Crystal record: AgCoSeS (Cm)

This crystal was built from CuIrS2 (P21/m) by replacing Ir by Co, then replacing Cu by Ag, then replacing 50% of the S by Se in an ordered pattern.

We optimised the atoms and lattice with plane-wave r2SCAN in our DFT code, keeping the symmetry. For comparison we relaxed it with the hybrid HSE06 (VASP) and PBEsol (our DFT code).

Computing times, on virtual CPUs of a shared AMD EPYC server
Method | k-points | One run
r2SCAN (our DFT code) | 5×5×4 | 2.4 min on 1 CPU
r2SCAN (GPAW) | 5×5×4 | not given
PBEsol (our DFT code) | 5×5×4 | 95 s on 1 CPU
r2SCAN+rVV10 (our DFT code) | 5×5×4 | 88 s on 1 CPU
MVS (VASP) | 5×5×4 | not given
B3PW91 (VASP) | 3×3×2 | not given
HSE06 (VASP) | 3×3×2 | not given
One run is the wall time to compute the 12-atom cell from scratch, at fixed geometry with those k-points, plus any analysis of its bands, orbitals and charges, which differs between methods. Semilocal runs correct the energies, forces and stresses of HSE06 (VASP) for a coarse k-mesh, and a single run's time leaves them out.

The properties listed below are for a state with no moment on Co. The formation energy's elemental references include the S8 molecule. The HSE06 k-mesh is coarse, which can put its gap about 0.1 eV off.

Property | Method and value
Band gap (eV) | r2SCAN gives 0.33, HSE06 gives 0.90, PBEsol gives 0.00
Formation energy (eV/atom) | r2SCAN gives −0.339, HSE06 gives −0.386, PBEsol gives −0.289
Volume per atom (Å³) | r2SCAN gives 18.55, HSE06 gives 18.61, PBEsol gives 17.88
Bulk modulus (GPa) | PBEsol gives 95
Harmonic-mean electron mass (m_e) | r2SCAN gives 0.387

In r2SCAN the gap is indirect; the valence edge is mainly Se p and S p; the conduction edge is mainly Co d. The hybrid B3PW91 in the program VASP disagrees on the band gap, giving 1.19 eV. The machine-learned potential MACE-MPA-0+D3(BJ) disagrees on the bulk modulus, giving 68 GPa.

At 0 K, r2SCAN finds no imaginary vibration at the zone centre, though the machine-learned potential MACE-MPA-0+D3(BJ) finds a vibration that is very soft or unstable.

The crystal is monoclinic, Cm (No. 8), with a = 5.953 Å, b = 10.303 Å, c = 7.524 Å, β = 105.3°. Its sites are Se 2a (0.944, 0, 0.323), 4b (0.222, 0.1653, 0.670); S 4b (0.446, 0.1681, 0.344), 2a (0.720, 0, 0.649); Ag 2a (0.833, 0, 0.979), 4b (0.335, 0.1682, 0.015); Co 4b (0.326, 0.3334, 0.497), 2a (0.344, 0, 0.497).